Crystal record: SrMg2Ti2O7 (Imm2)

The starting structure is a calculated one from the Alexandria database (agm004588231).

We optimised the atoms and lattice with plane-wave r2SCAN in our DFT code, keeping the symmetry. We then ran the hybrid HSE06 (our DFT code) on the result. For comparison we relaxed it with PBEsol (our DFT code).

Computing times, on virtual CPUs of a shared AMD EPYC server
Method | k-points | One run
r2SCAN (our DFT code) | 7×7×7 | 82 s on 1 CPU
PBEsol (our DFT code) | 7×7×7 | 42 s on 1 CPU
r2SCAN (our DFT code, second run) | 7×7×7 | 55 s on 1 CPU
mTASK (VASP) | 7×7×7 | not given
HSE06 (our DFT code) | 4×4×4 | 84 s on 1 CPU
RS-DDH (our DFT code) | 4×4×4 | 93 s on 1 CPU
One run is the wall time to compute the 12-atom cell from scratch, at fixed geometry with those k-points, plus any analysis of its bands, orbitals and charges, which differs between methods. One run of RS-DDH (our DFT code) leaves out the run for its permittivity.

Band gap (eV): r2SCAN gives 2.62, HSE06 gives 3.76, PBEsol gives 2.21
Formation energy (eV/atom): r2SCAN gives −3.249, PBEsol gives −3.044
Volume per atom (Å³): r2SCAN gives 11.09, PBEsol gives 11.03
Harmonic-mean electron mass (m_e): r2SCAN gives 2.140, PBEsol gives 2.153
Harmonic-mean hole mass (m_e): r2SCAN gives 1.57, PBEsol gives 1.55
Long-wavelength refractive index: r2SCAN gives 2.14, PBEsol gives 2.24

In r2SCAN the gap is indirect; the valence edge is mainly O p; the conduction edge is mainly Ti d. Local-orbital PBEsol in the program CP2K has no result, as it failed a test of convergence.

At 0 K, r2SCAN finds it unstable, with imaginary vibration at the zone centre (down to 130i cm⁻¹).

data_SrMg2Ti2O7
_symmetry_space_group_name_H-M 'Imm2'
_symmetry_Int_Tables_number 44
_cell_length_a 3.96
_cell_length_b 16.519
_cell_length_c 4.071
_cell_angle_alpha 90
_cell_angle_beta 90
_cell_angle_gamma 90
loop_
_atom_site_label
_atom_site_fract_x
_atom_site_fract_y
_atom_site_fract_z
O1 0.5 0 0.4312
O2 0 0.1177 0.4476
O3 0 0.2671 0.947
O4 0 0.3834 0.4359
Mg1 0 0.2502 0.4501
Ti1 0 0.3859 0.9904
Sr1 0 0 0.9885